Relaxed structures: TaSnS3Se

Biaxial strain was applied to a sheet of TaSnS3Se in its plane. Positive strain is tensile. Only the atoms relaxed in the strained cells.

A sheet of TaSnS3Se, relaxed in PBEsol (Quantum ESPRESSO):
6
Lattice="3.5542 0 0 0 6.5003 0 0 0 15.9983" pbc="T T F"
Se 1.777 4.174 6.523
S 0 1.353 6.618
Sn 1.777 6.497 7.865
Ta 0 3.261 8.26
S 0 5.305 9.43
S 1.777 2.161 9.505

A sheet of TaSnS3Se, +1% biaxial strain in its plane, relaxed in PBEsol (Quantum ESPRESSO):
6
Lattice="3.59 0 0 0 6.5654 0 0 0 15.9983" pbc="T T F"
Se 1.795 4.211 6.534
S 0 1.368 6.638
Sn 1.795 6.559 7.859
Ta 0 3.296 8.266
S 0 5.346 9.418
S 1.795 2.199 9.486

A sheet of TaSnS3Se, +2% biaxial strain in its plane, relaxed in PBEsol (Quantum ESPRESSO):
6
Lattice="3.6255 0 0 0 6.6304 0 0 0 15.9983" pbc="T T F"
Se 1.813 4.247 6.544
S 0 1.385 6.659
Sn 1.813 6.62 7.853
Ta 0 3.33 8.272
S 0 5.387 9.405
S 1.813 2.237 9.468

A sheet of TaSnS3Se, +4% biaxial strain in its plane, relaxed in PBEsol (Quantum ESPRESSO):
6
Lattice="3.6966 0 0 0 6.7604 0 0 0 15.9983" pbc="T T F"
Se 1.848 4.326 6.562
S 0 1.41 6.699
Sn 1.848 6.743 7.846
Ta 0 3.397 8.276
S 1.848 2.316 9.44
S 0 5.469 9.378
